Relaxed structures: CaMnGe2O7

In CaMnGe2O7, one O atom in 21 (site 2 of 4) was replaced by F or Cl. All runs used one cell of 33 atoms, in which the atoms and the lattice relaxed.

CaMnGe2O7 (C2), spin-polarized, relaxed in HSE06:
{"group": "C2", "cell": {"a": 6.785, "b": 8.272, "c": 4.694, "beta": 100.28}, "sites": [["Ca", "2a", 0, 0.0005, 0], ["Ge", "4c", 0.2225, 0.2699, 0.4236], ["Mn", "2a", 0, 0.6032, 0], ["O", "2b", 0, 0.1798, 0.5], ["O", "4c", 0.1098, 0.7777, 0.2494], ["O", "4c", 0.1752, 0.449, 0.2297], ["O", "4c", 0.2107, 0.6147, 0.795]]}

CaMnGe2O7 (C2), spin-polarized, relaxed in PBEsol:
{"group": "C2", "cell": {"a": 6.768, "b": 8.21, "c": 4.706, "beta": 99.71}, "sites": [["Ca", "2a", 0, 0.0048, 0], ["Ge", "4c", 0.2256, 0.2708, 0.4273], ["Mn", "2a", 0, 0.6021, 0], ["O", "2b", 0, 0.1772, 0.5], ["O", "4c", 0.1084, 0.7803, 0.2446], ["O", "4c", 0.1794, 0.4501, 0.2247], ["O", "4c", 0.2075, 0.6098, 0.7864]]}

CaMnGe2O7 (C2), spin-polarized, relaxed in r2SCAN:
{"group": "C2", "cell": {"a": 6.791, "b": 8.231, "c": 4.7, "beta": 99.88}, "sites": [["Ca", "2a", 0, 0.0041, 0], ["Ge", "4c", 0.2238, 0.2702, 0.4268], ["Mn", "2a", 0, 0.6027, 0], ["O", "2b", 0, 0.1784, 0.5], ["O", "4c", 0.1112, 0.7797, 0.2464], ["O", "4c", 0.1778, 0.4486, 0.2271], ["O", "4c", 0.2079, 0.612, 0.7872]]}

CaMnGe2O7 (C2), spin-polarized, relaxed in r2SCAN+rVV10:
{"group": "C2", "cell": {"a": 6.774, "b": 8.166, "c": 4.691, "beta": 99.58}, "sites": [["Ca", "2a", 0, 0.007, 0], ["Ge", "4c", 0.225, 0.2704, 0.4291], ["Mn", "2a", 0, 0.6024, 0], ["O", "2b", 0, 0.1775, 0.5], ["O", "4c", 0.1115, 0.7808, 0.2438], ["O", "4c", 0.179, 0.4486, 0.2253], ["O", "4c", 0.2056, 0.6099, 0.7821]]}

CaMnGe2O7 (C2), spin-polarized, relaxed in HISS:
{"group": "C2", "cell": {"a": 6.763, "b": 8.208, "c": 4.667, "beta": 100.24}, "sites": [["Ca", "2a", 0, 0.0012, 0], ["Ge", "4c", 0.2224, 0.2696, 0.4245], ["Mn", "2a", 0, 0.6032, 0], ["O", "2b", 0, 0.1804, 0.5], ["O", "4c", 0.1108, 0.7772, 0.2494], ["O", "4c", 0.1733, 0.4485, 0.2307], ["O", "4c", 0.2098, 0.6154, 0.7946]]}

F substituting for O (site 2 of 4) in CaMnGe2O7 (C2), 1 in 21, spin-polarized, relaxed in HSE06 (doubtful: the result may have an error that comes from the set-up or the analysis):
33
Lattice="-4.2749 -4.2243 4.5989 4.2071 -4.2951 -4.7246 5.9207 0.1198 4.609" pbc="T T T"
O 3.74 -2.76 -2.268
Ge 2.1 -2.088 -1.981
O 2.808 -6.17 -1.319
O 5.795 -4.655 -1.237
O 1.579 -3.401 -0.924
Ca 3.573 -4.274 -0.368
Mn 6.768 -3.319 -0.108
Mn -0.024 -3.381 0.037
O 1.671 -7.412 0.765
O 7.775 -4.57 0.922
O 5.168 -3.287 0.858
O 0.765 -4.646 1.171
O 0.525 -1.904 1.153
F 3.834 -5.756 1.328
Ge 7.88 -6.076 1.776
Ge 1.01 -6.228 1.859
Ge 4.546 -1.968 1.864
O 6.262 -6.733 2.131
O 2.983 -2.677 2.301
Ge 1.443 -1.894 2.647
Ge 4.819 -6.011 2.771
O 1.924 -6.115 3.356
O -2.119 -4.783 3.385
O 5.446 -1.861 3.362
O 4.136 -7.388 3.555
O 4.885 -4.54 3.62
O 0.808 -3.048 3.791
Mn -0.906 -3.432 4.455
Ca 2.502 -4.231 4.565
O 4.227 -3.072 5.472
O 2.998 -6.146 5.644
O 0.112 -4.702 5.59
Ca 1.749 -4.207 9.082

F substituting for O (site 2 of 4) in CaMnGe2O7 (C2), 1 in 21, spin-polarized, relaxed in PBEsol (doubtful: the result may have an error that comes from the set-up or the analysis):
33
Lattice="-4.2302 -4.201 4.602 4.1684 -4.2543 -4.707 5.9242 0.1029 4.6582" pbc="T T T"
O 3.726 -2.76 -2.257
Ge 2.08 -2.048 -1.992
O 2.805 -6.094 -1.246
O 5.735 -4.629 -1.156
O 1.549 -3.391 -0.962
Ca 3.509 -4.197 -0.27
Mn 6.744 -3.31 -0.063
Mn -0.028 -3.358 0.034
O 1.711 -7.42 0.836
O 5.166 -3.289 0.928
O 7.794 -4.534 0.966
O 0.844 -4.627 1.115
O 0.507 -1.871 1.145
F 3.831 -5.747 1.329
Ge 1.051 -6.183 1.901
Ge 7.897 -6.027 1.873
Ge 4.552 -1.94 1.917
O 6.266 -6.718 2.193
O 2.972 -2.685 2.295
Ge 1.422 -1.886 2.652
Ge 4.8 -5.978 2.808
O 1.958 -6.054 3.409
O -2.073 -4.721 3.415
O 5.434 -1.829 3.438
O 4.133 -7.389 3.573
O 4.84 -4.492 3.662
O 0.798 -3.125 3.734
Mn -0.878 -3.424 4.486
Ca 2.505 -4.181 4.631
O 0.181 -4.646 5.624
O 4.258 -3.108 5.569
O 3.027 -6.086 5.677
Ca 1.782 -4.166 9.158

F substituting for O (site 2 of 4) in CaMnGe2O7 (C2), 1 in 21, spin-polarized, relaxed in r2SCAN (doubtful: the result may have an error that comes from the set-up or the analysis):
33
Lattice="-4.251 -4.2192 4.6024 4.1811 -4.2457 -4.6899 5.9461 0.099 4.648" pbc="T T T"
Ge 2.105 -2.051 -1.989
O 2.789 -6.09 -1.24
O 5.764 -4.64 -1.151
O 1.545 -3.378 -0.97
Ca 3.503 -4.195 -0.243
Mn 6.77 -3.306 -0.06
Mn -0.033 -3.359 0.037
O 1.706 -7.415 0.854
O 5.191 -3.281 0.937
O 7.819 -4.546 0.972
O 0.846 -4.643 1.126
O 0.524 -1.882 1.155
F 3.851 -5.76 1.344
Ge 1.044 -6.188 1.911
Ge 7.911 -6.028 1.877
Ge 4.56 -1.946 1.919
O 6.281 -6.706 2.177
O 2.981 -2.683 2.267
O -0.506 -6.96 2.354
Ge 1.439 -1.901 2.65
Ge 4.82 -5.994 2.807
O 1.945 -6.069 3.413
O -2.098 -4.753 3.412
O 5.415 -1.839 3.442
O 4.144 -7.389 3.57
O 4.866 -4.52 3.659
O 0.806 -3.113 3.738
Ca -4.17 -4.289 4.516
Mn -0.883 -3.427 4.486
Ca 2.502 -4.192 4.655
O 0.178 -4.677 5.634
O 4.278 -3.112 5.575
O 3.051 -6.112 5.683

F substituting for O (site 2 of 4) in CaMnGe2O7 (C2), 1 in 21, spin-polarized, relaxed in r2SCAN+rVV10 (doubtful: the result may have an error that comes from the set-up or the analysis):
33
Lattice="-4.2238 -4.1942 4.5932 4.1547 -4.1985 -4.6601 5.9448 0.0862 4.6613" pbc="T T T"
Ge 2.096 -2.026 -1.992
O 2.782 -6.016 -1.194
O 5.739 -4.609 -1.101
O 1.514 -3.357 -0.998
Ca 3.445 -4.124 -0.165
Mn -0.039 -3.33 0.038
Mn 6.751 -3.286 -0.033
O 1.726 -7.379 0.904
O 7.817 -4.51 1.001
O 5.193 -3.268 0.981
O 0.884 -4.616 1.1
O 0.524 -1.86 1.149
F 3.852 -5.732 1.349
Ge 1.062 -6.136 1.938
Ge 7.911 -5.972 1.935
Ge 4.56 -1.925 1.946
O 6.278 -6.657 2.208
O 2.973 -2.672 2.234
O -0.49 -6.914 2.36
Ge 1.433 -1.894 2.643
Ge 4.806 -5.955 2.821
O 1.953 -6.015 3.441
O -2.082 -4.717 3.422
O 5.382 -1.821 3.483
O 4.135 -7.357 3.57
O 4.842 -4.486 3.678
O 0.807 -3.137 3.696
Ca -4.151 -4.237 4.524
Mn -0.86 -3.411 4.492
Ca 2.502 -4.143 4.691
O 0.218 -4.636 5.647
O 4.301 -3.121 5.625
O 3.073 -6.063 5.687

F substituting for O (site 2 of 4) in CaMnGe2O7 (C2), 1 in 21, spin-polarized, relaxed in HISS (doubtful: the result may have an error that comes from the set-up or the analysis):
33
Lattice="-4.2589 -4.1988 4.5773 4.1911 -4.26 -4.6941 5.9036 0.1146 4.588" pbc="T T T"
Ge 2.1 -2.074 -1.974
O 2.795 -6.126 -1.308
O 5.786 -4.626 -1.224
O 1.567 -3.369 -0.923
Ca 3.553 -4.239 -0.353
Mn 6.745 -3.298 -0.103
Mn -0.026 -3.354 0.037
O 1.673 -7.354 0.775
O 7.738 -4.542 0.929
O 5.158 -3.26 0.86
O 0.754 -4.623 1.161
O 0.53 -1.897 1.151
F 3.822 -5.724 1.326
Ge 7.855 -6.034 1.78
Ge 1.011 -6.182 1.86
Ge 4.533 -1.959 1.862
O 6.243 -6.679 2.125
O -0.528 -6.929 2.322
O 2.973 -2.651 2.281
Ge 1.441 -1.887 2.633
Ge 4.802 -5.975 2.76
O 1.915 -6.078 3.347
O -2.11 -4.756 3.369
O 5.417 -1.855 3.353
O 4.12 -7.334 3.546
O 4.881 -4.515 3.603
O 0.805 -3.027 3.77
Mn -0.898 -3.411 4.44
Ca 2.493 -4.2 4.56
O 4.225 -3.05 5.452
O 2.995 -6.114 5.624
O 0.108 -4.68 5.571
Ca 1.747 -4.181 9.046

Cl substituting for O (site 2 of 4) in CaMnGe2O7 (C2), 1 in 21, spin-polarized, relaxed in HSE06:
33
Lattice="-4.0186 -4.184 4.6883 4.1293 -4.3586 -4.7455 5.8854 -0.0469 4.8496" pbc="T T T"
Ge 2.029 -2.068 -2.11
O 3.344 -5.866 -1.62
O 5.643 -4.769 -1.079
O 1.466 -3.428 -1.133
Ca 3.332 -4.142 -0.209
Ca 0.077 -0.108 -0.064
Mn 6.595 -3.508 0.04
Mn 0.019 -3.347 0.017
O 1.851 -7.552 0.92
O 1.095 -4.797 0.988
O 5.007 -3.344 1.036
O 7.531 -4.804 1.098
O 0.774 -1.996 1.055
Cl 4.405 -6.156 1.172
Ge 1.234 -6.259 1.949
Ge 7.954 -6.179 2.07
Ge 4.442 -2.077 2.147
O -0.353 -6.932 2.373
O 2.861 -2.653 2.648
Ge 1.153 -1.955 2.805
O 6.617 -6.782 3.072
Ge 4.989 -6.184 3.24
O 2.12 -6.229 3.477
O -1.883 -4.79 3.511
O 0.732 -3.487 3.649
O 5.383 -2.006 3.643
O 4.262 -7.601 3.89
O 4.811 -4.626 3.891
Ca 2.566 -4.306 4.682
Mn -0.746 -3.74 4.693
O 4.269 -3.194 5.827
O 3.154 -6.216 5.859
O 0.442 -4.778 5.943

Cl substituting for O (site 2 of 4) in CaMnGe2O7 (C2), 1 in 21, spin-polarized, relaxed in PBEsol:
33
Lattice="-3.9803 -4.1655 4.6911 4.0923 -4.3191 -4.7284 5.8724 -0.0592 4.8785" pbc="T T T"
Ge 1.974 -2.042 -2.097
O 3.33 -5.807 -1.577
O 1.447 -3.461 -1.159
O 5.601 -4.711 -1.047
Ca 3.305 -4.089 -0.164
Mn 0.029 -3.338 0.027
Ca 0.048 -0.079 -0.012
Mn 6.563 -3.498 0.064
O 1.856 -7.52 0.974
O 1.117 -4.754 0.976
O 0.81 -1.982 1.044
Cl 4.429 -6.148 1.136
O 7.534 -4.771 1.117
O 4.991 -3.348 1.083
Ge 1.245 -6.195 1.991
Ge 7.91 -6.139 2.143
Ge 4.442 -2.058 2.189
O -0.341 -6.893 2.422
O 2.864 -2.664 2.715
Ge 1.146 -1.956 2.813
O 6.574 -6.751 3.152
Ge 4.916 -6.152 3.255
O 2.176 -6.16 3.505
O -1.884 -4.739 3.551
O 0.719 -3.531 3.617
O 5.424 -1.968 3.665
O 4.237 -7.622 3.873
O 4.763 -4.577 3.905
Ca 2.557 -4.258 4.725
Mn -0.734 -3.738 4.709
O 3.182 -6.167 5.866
O 0.456 -4.755 5.935
O 4.275 -3.203 5.879

Cl substituting for O (site 2 of 4) in CaMnGe2O7 (C2), 1 in 21, spin-polarized, relaxed in r2SCAN:
33
Lattice="-4.0121 -4.1773 4.6848 4.1116 -4.3239 -4.7267 5.9023 -0.0476 4.868" pbc="T T T"
Ge 2.018 -2.054 -2.112
O 3.335 -5.824 -1.576
O 1.447 -3.433 -1.16
O 5.634 -4.73 -1.064
Ca 3.3 -4.096 -0.149
Mn 0.011 -3.334 0.019
Ca 0.057 -0.083 -0.024
Mn 6.593 -3.486 0.058
O 1.859 -7.522 0.96
O 1.104 -4.778 0.979
O 7.559 -4.782 1.118
O 5.016 -3.33 1.076
O 0.794 -1.983 1.05
Cl 4.446 -6.134 1.167
Ge 1.235 -6.222 1.976
Ge 7.958 -6.138 2.133
Ge 4.45 -2.055 2.178
O -0.353 -6.918 2.374
O 2.867 -2.658 2.657
Ge 1.155 -1.955 2.804
O 6.621 -6.744 3.135
Ge 4.979 -6.155 3.255
O 2.124 -6.179 3.501
O -1.891 -4.776 3.523
O 0.731 -3.513 3.613
O 5.384 -1.972 3.674
O 4.256 -7.589 3.876
O 4.795 -4.593 3.9
Ca 2.567 -4.263 4.714
Mn -0.738 -3.737 4.691
O 3.179 -6.177 5.867
O 0.454 -4.761 5.944
O 4.292 -3.198 5.88

Cl substituting for O (site 2 of 4) in CaMnGe2O7 (C2), 1 in 21, spin-polarized, relaxed in r2SCAN+rVV10:
33
Lattice="-3.9959 -4.1562 4.667 4.0857 -4.2786 -4.6957 5.8993 -0.048 4.8667" pbc="T T T"
Ge 1.997 -2.038 -2.105
O 3.323 -5.762 -1.541
O 1.426 -3.428 -1.171
O 5.619 -4.68 -1.048
Ca 3.269 -4.04 -0.104
Ca 0.043 -0.064 0.008
Mn 6.573 -3.455 0.071
O 1.862 -7.468 0.985
O 1.091 -4.738 0.977
O 0.805 -1.968 1.044
O 7.546 -4.742 1.132
O 5.012 -3.305 1.098
Cl 4.462 -6.087 1.16
Ge 1.23 -6.167 1.99
Ge 7.937 -6.079 2.175
Ge 4.448 -2.03 2.196
O -0.354 -6.88 2.368
O 2.867 -2.653 2.655
Ge 1.155 -1.947 2.794
O 6.604 -6.687 3.177
Ge 4.952 -6.11 3.255
O 2.124 -6.12 3.508
O -1.894 -4.746 3.519
O 0.729 -3.514 3.582
O 5.378 -1.944 3.691
O 4.236 -7.555 3.855
O 4.771 -4.547 3.896
Ca 2.563 -4.21 4.722
Mn -0.73 -3.723 4.672
Mn 5.904 -3.362 4.889
O 3.188 -6.128 5.85
O 0.467 -4.723 5.934
O 4.301 -3.188 5.899

Cl substituting for O (site 2 of 4) in CaMnGe2O7 (C2), 1 in 21, spin-polarized, relaxed in HISS:
33
Lattice="-4.0089 -4.151 4.6571 4.1146 -4.3239 -4.7178 5.8719 -0.0411 4.8228" pbc="T T T"
Ge 2.028 -2.058 -2.106
O 3.329 -5.815 -1.615
O 5.634 -4.737 -1.073
O 1.456 -3.395 -1.128
Ca 3.321 -4.099 -0.204
Ca 0.084 -0.103 -0.07
Mn 6.574 -3.477 0.041
Mn 0.018 -3.324 0.017
O 1.851 -7.483 0.911
O 1.071 -4.756 0.988
O 5 -3.306 1.032
O 7.481 -4.768 1.1
O 0.772 -1.981 1.05
Cl 4.39 -6.094 1.172
Ge 1.227 -6.21 1.936
Ge 7.931 -6.124 2.065
Ge 4.431 -2.059 2.141
O -0.355 -6.872 2.344
O 2.855 -2.623 2.619
Ge 1.155 -1.938 2.785
O 6.595 -6.723 3.049
Ge 4.976 -6.137 3.214
O 2.101 -6.184 3.453
O -1.871 -4.759 3.476
O 0.731 -3.45 3.626
O 5.359 -1.994 3.627
O 4.242 -7.531 3.869
O 4.809 -4.596 3.874
Ca 2.566 -4.261 4.651
Mn -0.742 -3.716 4.66
O 3.145 -6.17 5.822
O 4.267 -3.157 5.797
O 0.436 -4.737 5.912
